Relaxed structures: Al4As3P

In Al4As3P, every As atom was replaced by N or Sb. Each began in the structure of Al4As3P, and the atoms and the lattice relaxed within its symmetry.

Al4As3P (P-43m), relaxed in r2SCAN+D3(BJ) (VASP):
{"group": "P-43m", "cell": {"a": 5.6}, "sites": [["Al", "4e", 0.2542, 0.2542, 0.2542], ["As", "3d", 0, 0, 0.5], ["P", "1b", 0.5, 0.5, 0.5]]}

Al4PN3 (P-43m), relaxed in r2SCAN+D3(BJ) (VASP):
{"group": "P-43m", "cell": {"a": 4.634}, "sites": [["Al", "4e", 0.2275, 0.2275, 0.2275], ["N", "3d", 0, 0, 0.5], ["P", "1b", 0.5, 0.5, 0.5]]}

Al4Sb3P (P-43m), relaxed in r2SCAN+D3(BJ) (VASP):
{"group": "P-43m", "cell": {"a": 5.973}, "sites": [["Al", "4e", 0.2648, 0.2648, 0.2648], ["P", "1b", 0.5, 0.5, 0.5], ["Sb", "3d", 0, 0, 0.5]]}

Al4Sb3P (P-43m), held on the lattice of Al4As3P, relaxed in PBEsol (Quantum ESPRESSO):
{"group": "P-43m", "cell": {"a": 5.625}, "sites": [["Al", "4e", 0.2659, 0.2659, 0.2659], ["P", "1b", 0.5, 0.5, 0.5], ["Sb", "3d", 0, 0, 0.5]]}

Al4Sb3P (P-43m), held on the lattice of Al4As3P, relaxed in r2SCAN+D3(BJ) (VASP):
{"group": "P-43m", "cell": {"a": 5.6}, "sites": [["Al", "4e", 0.2662, 0.2662, 0.2662], ["P", "1b", 0.5, 0.5, 0.5], ["Sb", "3d", 0, 0, 0.5]]}
